Relaxed structures: LaBi2O4I

In LaBi2O4I, every Bi atom was replaced by P, As or Sb. Each began in the structure of LaBi2O4I, and the atoms and the lattice relaxed within its symmetry.

LaBi2O4I (P4/mmm), relaxed in r2SCANh (VASP):
{"group": "P4/mmm", "cell": {"a": 3.999, "c": 9.765}, "sites": [["Bi", "2h", 0.5, 0.5, 0.261], ["I", "1b", 0, 0, 0.5], ["La", "1a", 0, 0, 0], ["O", "4i", 0, 0.5, 0.1539]]}

LaP2O4I (P4/mmm), unstable to distortion according to a learned potential, relaxed in r2SCAN (VASP):
{"group": "P4/mmm", "cell": {"a": 3.639, "c": 9.567}, "sites": [["I", "1b", 0, 0, 0.5], ["La", "1a", 0, 0, 0], ["O", "4i", 0, 0.5, 0.1709], ["P", "2h", 0.5, 0.5, 0.2456]]}

LaP2O4I (P4/mmm), unstable to distortion according to a learned potential, relaxed in PBEsol (VASP):
{"group": "P4/mmm", "cell": {"a": 3.609, "c": 9.238}, "sites": [["I", "1b", 0, 0, 0.5], ["La", "1a", 0, 0, 0], ["O", "4i", 0, 0.5, 0.1763], ["P", "2h", 0.5, 0.5, 0.2557]]}

LaSb2O4I (P4/mmm), relaxed in r2SCAN (VASP):
{"group": "P4/mmm", "cell": {"a": 3.905, "c": 9.648}, "sites": [["I", "1b", 0, 0, 0.5], ["La", "1a", 0, 0, 0], ["O", "4i", 0, 0.5, 0.1595], ["Sb", "2h", 0.5, 0.5, 0.2619]]}

LaSb2O4I (P4/mmm), relaxed in PBEsol (VASP):
{"group": "P4/mmm", "cell": {"a": 3.889, "c": 9.431}, "sites": [["I", "1b", 0, 0, 0.5], ["La", "1a", 0, 0, 0], ["O", "4i", 0, 0.5, 0.1614], ["Sb", "2h", 0.5, 0.5, 0.267]]}

LaSb2O4I (P4/mmm), relaxed in r2SCANh (VASP):
{"group": "P4/mmm", "cell": {"a": 3.894, "c": 9.629}, "sites": [["I", "1b", 0, 0, 0.5], ["La", "1a", 0, 0, 0], ["O", "4i", 0, 0.5, 0.1597], ["Sb", "2h", 0.5, 0.5, 0.2621]]}
